Relaxed structures: Cu3AsS4

In Cu3AsS4, one As atom in 4 was replaced by B or Pd. All runs used one cell of 32 atoms, in which the atoms and the lattice relaxed.

B substituting for As in Cu3AsS4 (Pmn21), 1 in 4, relaxed in r2SCAN:
32
Lattice="0 6.3314 6.0828 0 -6.3219 6.0729 7.2587 0.0047 6.0778" pbc="T T T"
S 0 1.088 1.081
B 0 1.077 3.041
S 0 -0.75 3.712
S 1.593 2.002 3.704
Cu 1.8 2.07 5.944
Cu 0 -0.984 5.953
Cu 1.745 -4.278 6.098
As 3.626 -1.068 6.067
Cu 0 5.401 6.132
S 1.787 -2.128 6.829
S 5.441 -2.148 6.831
S 3.618 1.038 6.847
S 1.817 4.179 6.835
S 0 1.095 6.885
Cu 3.562 -5.286 9.106
Cu 1.764 -2.165 9.093
Cu 5.506 -2.01 9.094
Cu 3.697 1.041 9.111
As 0 1.091 9.129
Cu 5.494 4.161 9.098
Cu 1.752 4.317 9.099
S 5.666 2.007 9.781
S 5.434 -4.161 9.901
S 3.602 -1.101 9.896
S 0 -1.008 9.938
S 1.825 2.165 9.906
S 3.657 5.226 9.901
Cu 5.458 2.075 12.022
As 3.633 -1.063 12.144
Cu 5.514 -4.273 12.176
S 5.471 -2.123 12.907
S 3.641 1.042 12.924

B substituting for As in Cu3AsS4 (Pmn21), 1 in 4, relaxed in PBEsol:
32
Lattice="0 6.282 6.038 0 -6.2708 6.0262 7.2009 0.0056 6.0321" pbc="T T T"
S 0 1.075 1.067
B 0 1.066 3.019
S 0 -0.754 3.686
S 1.586 1.988 3.677
Cu 0 -0.982 5.911
Cu 1.786 2.058 5.902
Cu 1.734 -4.245 6.049
As 3.598 -1.053 6.021
Cu 0 5.354 6.086
S 1.75 -2.124 6.785
S 5.424 -2.143 6.788
S 0 1.079 6.803
S 3.586 1.064 6.808
S 1.777 4.134 6.794
Cu 3.542 -5.237 9.041
Cu 1.751 -2.145 9.022
Cu 5.459 -1.998 9.024
Cu 3.659 1.039 9.047
Cu 5.45 4.131 9.028
Cu 1.742 4.278 9.03
As 0 1.081 9.061
S 5.615 1.993 9.709
S 5.367 -4.112 9.837
S 3.571 -1.085 9.789
S 1.834 2.165 9.843
S 3.63 5.191 9.795
S 0 -1.028 9.876
Cu 5.415 2.063 11.934
Cu 5.467 -4.24 12.081
As 3.603 -1.047 12.053
S 5.45 -2.118 12.817
S 3.615 1.069 12.84

B substituting for As in Cu3AsS4 (Pmn21), 1 in 4, relaxed in r2SCAN+D3(BJ):
32
Lattice="0 6.2906 6.0501 0 -6.281 6.04 7.2086 0.0048 6.045" pbc="T T T"
S 0 1.079 1.074
B 0 1.069 3.024
S 0 -0.748 3.695
S 1.585 1.992 3.685
Cu 0 -0.98 5.922
Cu 1.791 2.057 5.911
As 3.601 -1.06 6.034
Cu 1.733 -4.252 6.06
Cu 0 5.365 6.095
S 1.773 -2.117 6.793
S 5.407 -2.137 6.795
S 3.592 1.034 6.814
S 0 1.086 6.847
S 1.801 4.149 6.8
Cu 1.754 -2.149 9.041
Cu 5.469 -1.998 9.043
Cu 5.454 4.137 9.046
Cu 1.74 4.287 9.048
Cu 3.541 -5.248 9.058
Cu 3.667 1.037 9.063
As 0 1.083 9.079
S 5.624 1.996 9.73
S 5.393 -4.131 9.849
S 3.577 -1.092 9.841
S 3.631 5.194 9.846
S 0 -1.005 9.887
S 1.816 2.155 9.854
Cu 5.418 2.062 11.956
Cu 5.475 -4.247 12.105
As 3.607 -1.055 12.079
S 5.436 -2.112 12.838
S 3.616 1.039 12.859

Pd substituting for As in Cu3AsS4 (Pmn21), 1 in 4, relaxed in r2SCAN:
32
Lattice="0 6.3747 6.1077 0 -6.3929 6.1265 7.4115 -0.0091 6.1171" pbc="T T T"
Pd 0 1.125 3.101
S 1.933 2.158 3.831
S 0 -1.057 3.857
Cu 1.823 -4.332 6.057
Cu 0 -1.095 6.087
As 3.704 -1.091 6.126
Cu 1.88 2.118 6.06
Cu 0 5.43 6.059
S 0 -5.261 6.91
S 1.874 -2.183 6.892
S 5.567 -2.13 6.892
S 3.715 1.021 6.899
S 0 1.083 6.891
S 1.844 4.254 6.883
As 0 1.049 9.148
Cu 3.699 -5.351 9.182
Cu 1.9 -2.148 9.171
Cu 5.616 -2.117 9.181
Cu 3.712 1.032 9.172
Cu 5.512 4.236 9.161
Cu 1.795 4.266 9.171
S 5.547 -4.265 9.92
S 0 -1.075 9.91
S 1.865 2.119 9.911
S 5.478 2.149 9.948
S 3.735 -1.104 9.975
S 3.677 5.28 9.966
Cu 5.589 -4.341 12.174
As 3.708 -1.1 12.243
Cu 5.532 2.109 12.177
S 5.538 -2.193 13.009
S 3.697 1.012 13.016

Pd substituting for As in Cu3AsS4 (Pmn21), 1 in 4, relaxed in PBEsol:
32
Lattice="0 6.3228 6.0611 0 -6.3445 6.0836 7.351 -0.0108 6.0723" pbc="T T T"
Pd 0 1.097 3.076
S 0 -1.064 3.833
S 1.905 2.145 3.804
Cu 1.814 -4.298 6.02
Cu 1.861 2.102 6.023
Cu 0 5.371 6.015
Cu 0 -1.091 6.052
As 3.672 -1.082 6.08
S 0 1.064 6.807
S 1.796 4.206 6.841
S 0 -5.23 6.86
S 1.825 -2.184 6.852
S 5.555 -2.127 6.852
S 3.682 1.05 6.855
Cu 3.664 -5.308 9.112
Cu 1.878 -2.124 9.099
Cu 5.562 -2.11 9.109
As 0 1.037 9.082
Cu 3.687 1.025 9.1
Cu 1.789 4.224 9.098
Cu 5.473 4.21 9.088
S 5.473 -4.221 9.864
S 0 -1.1 9.853
S 3.706 -1.091 9.863
S 1.878 2.112 9.853
S 5.446 2.135 9.877
S 3.645 5.242 9.852
Cu 5.537 -4.309 12.092
Cu 5.49 2.091 12.096
As 3.679 -1.093 12.152
S 5.526 -2.195 12.924
S 3.669 1.04 12.928

Pd substituting for As in Cu3AsS4 (Pmn21), 1 in 4, relaxed in r2SCAN+D3(BJ):
32
Lattice="0 6.3296 6.0701 0 -6.3476 6.0887 7.3725 -0.009 6.0794" pbc="T T T"
Pd 0 1.14 3.103
S 0 -1.044 3.828
S 1.944 2.145 3.805
Cu 1.813 -4.307 6.021
Cu 0 -1.088 6.049
Cu 1.87 2.102 6.023
Cu 0 5.393 6.025
As 3.683 -1.085 6.087
S 1.86 -2.171 6.847
S 5.542 -2.116 6.849
S 0 1.075 6.844
S 1.831 4.223 6.84
S 0 -5.221 6.885
S 3.694 1.017 6.856
Cu 3.693 -5.321 9.12
Cu 1.889 -2.125 9.109
Cu 5.588 -2.104 9.121
As 0 1.041 9.092
Cu 3.679 1.017 9.11
Cu 1.785 4.235 9.111
Cu 5.484 4.213 9.1
S 5.52 -4.235 9.862
S 0 -1.073 9.854
S 3.719 -1.099 9.911
S 1.852 2.103 9.853
S 5.429 2.136 9.884
S 3.654 5.24 9.902
Cu 5.559 -4.316 12.101
Cu 5.503 2.093 12.102
As 3.689 -1.094 12.167
S 5.513 -2.18 12.927
S 3.678 1.009 12.935
